Relaxed structures: ZnB4Pb

In ZnB4Pb, every Pb atom was replaced by Ge or In. Each began in the structure of ZnB4Pb, and the atoms and the lattice relaxed within its symmetry.

ZnB4Pb (Pmmm), unstable to distortion according to a learned potential, relaxed in r2SCAN (VASP):
{"group": "Pmmm", "cell": {"a": 3.14, "b": 4.114, "c": 5.422}, "sites": [["B", "2r", 0, 0.5, 0.3371], ["B", "2t", 0.5, 0.5, 0.186], ["Pb", "1a", 0, 0, 0], ["Zn", "1d", 0.5, 0, 0.5]]}

ZnB4Pb (Pmmm), unstable to distortion according to a learned potential, relaxed in optB88-vdW (SIESTA) (doubtful: it relaxed to a cell whose proportions differ from the given one's by over 8%):
{"group": "Pmmm", "cell": {"a": 3.142, "b": 4.348, "c": 5.38}, "sites": [["B", "2r", 0, 0.5, 0.3352], ["B", "2t", 0.5, 0.5, 0.1752], ["Pb", "1a", 0, 0, 0], ["Zn", "1d", 0.5, 0, 0.5]]}

ZnB4Ge (Pmmm), unstable to distortion according to a learned potential, relaxed in r2SCAN (VASP):
{"group": "Pmmm", "cell": {"a": 3.052, "b": 3.582, "c": 5.292}, "sites": [["B", "2r", 0, 0.5, 0.3357], ["B", "2t", 0.5, 0.5, 0.1682], ["Ge", "1a", 0, 0, 0], ["Zn", "1d", 0.5, 0, 0.5]]}

ZnB4In (Pmmm), unstable to distortion according to a learned potential, relaxed in r2SCAN (VASP):
{"group": "Pmmm", "cell": {"a": 3.131, "b": 3.612, "c": 5.411}, "sites": [["B", "2r", 0, 0.5, 0.3388], ["B", "2t", 0.5, 0.5, 0.1742], ["In", "1a", 0, 0, 0], ["Zn", "1d", 0.5, 0, 0.5]]}

ZnB4In (Pmmm), unstable to distortion according to a learned potential, relaxed in optB88-vdW (SIESTA):
{"group": "Pmmm", "cell": {"a": 3.153, "b": 3.723, "c": 5.443}, "sites": [["B", "2r", 0, 0.5, 0.3376], ["B", "2t", 0.5, 0.5, 0.1731], ["In", "1a", 0, 0, 0], ["Zn", "1d", 0.5, 0, 0.5]]}

ZnB4Ge (Pmmm), held on the lattice of ZnB4Pb, relaxed in PBEsol (GPAW):
{"group": "Pmmm", "cell": {"a": 3.134, "b": 4.012, "c": 5.395}, "sites": [["B", "2r", 0, 0.5, 0.3342], ["B", "2t", 0.5, 0.5, 0.1713], ["Ge", "1a", 0, 0, 0], ["Zn", "1d", 0.5, 0, 0.5]]}

ZnB4Ge (Pmmm), held on the lattice of ZnB4Pb, relaxed in r2SCAN (VASP):
{"group": "Pmmm", "cell": {"a": 3.14, "b": 4.11, "c": 5.424}, "sites": [["B", "2r", 0, 0.5, 0.3337], ["B", "2t", 0.5, 0.5, 0.1702], ["Ge", "1a", 0, 0, 0], ["Zn", "1d", 0.5, 0, 0.5]]}
